Relaxed structures: Fe3Ga

In Fe3Ga, one Fe atom in 24 (next to 8 Fe) was replaced by Al, Cu or Ru. All runs used one cell of 32 atoms, in which the atoms and the lattice relaxed.

Al substituting for Fe (next to 8 Fe) in Fe3Ga (Fm-3m), 1 in 24, spin-polarized, relaxed in PBEsol:
{"group": "Fm-3m", "cell": {"a": 11.343}, "sites": [["Al", "4a", 0, 0, 0], ["Fe", "4b", 0, 0, 0.5], ["Fe", "24d", 0, 0.25, 0.25], ["Fe", "32f", 0.1253, 0.1253, 0.1253], ["Fe", "32f", 0.1254, 0.1254, 0.3746], ["Ga", "8c", 0.25, 0.25, 0.25], ["Ga", "24e", 0, 0, 0.252]]}

Al substituting for Fe (next to 8 Fe) in Fe3Ga (Fm-3m), 1 in 24, spin-polarized, relaxed in r2SCAN (doubtful):
{"group": "Fm-3m", "cell": {"a": 11.609}, "sites": [["Al", "4a", 0, 0, 0], ["Fe", "4b", 0, 0, 0.5], ["Fe", "24d", 0, 0.25, 0.25], ["Fe", "32f", 0.1241, 0.1241, 0.1241], ["Fe", "32f", 0.1258, 0.1258, 0.3742], ["Ga", "8c", 0.25, 0.25, 0.25], ["Ga", "24e", 0, 0, 0.254]]}

Cu substituting for Fe (next to 8 Fe) in Fe3Ga (Fm-3m), 1 in 24, spin-polarized, relaxed in PBEsol:
{"group": "Fm-3m", "cell": {"a": 11.336}, "sites": [["Cu", "4a", 0, 0, 0], ["Fe", "4b", 0, 0, 0.5], ["Fe", "24d", 0, 0.25, 0.25], ["Fe", "32f", 0.1246, 0.1246, 0.1246], ["Fe", "32f", 0.1253, 0.1253, 0.3747], ["Ga", "8c", 0.25, 0.25, 0.25], ["Ga", "24e", 0, 0, 0.2518]]}

Ru substituting for Fe (next to 8 Fe) in Fe3Ga (Fm-3m), 1 in 24, spin-polarized, relaxed in PBEsol:
{"group": "Fm-3m", "cell": {"a": 11.376}, "sites": [["Fe", "4b", 0, 0, 0.5], ["Fe", "24d", 0, 0.25, 0.25], ["Fe", "32f", 0.1251, 0.1251, 0.3749], ["Fe", "32f", 0.1269, 0.1269, 0.1269], ["Ga", "8c", 0.25, 0.25, 0.25], ["Ga", "24e", 0, 0, 0.2498], ["Ru", "4a", 0, 0, 0]]}

Ru substituting for Fe (next to 8 Fe) in Fe3Ga (Fm-3m), 1 in 24, spin-polarized, relaxed in r2SCAN (doubtful):
{"group": "Fm-3m", "cell": {"a": 11.633}, "sites": [["Fe", "4b", 0, 0, 0.5], ["Fe", "24d", 0, 0.25, 0.25], ["Fe", "32f", 0.1245, 0.1245, 0.3755], ["Fe", "32f", 0.1273, 0.1273, 0.1273], ["Ga", "8c", 0.25, 0.25, 0.25], ["Ga", "24e", 0, 0, 0.2478], ["Ru", "4a", 0, 0, 0]]}
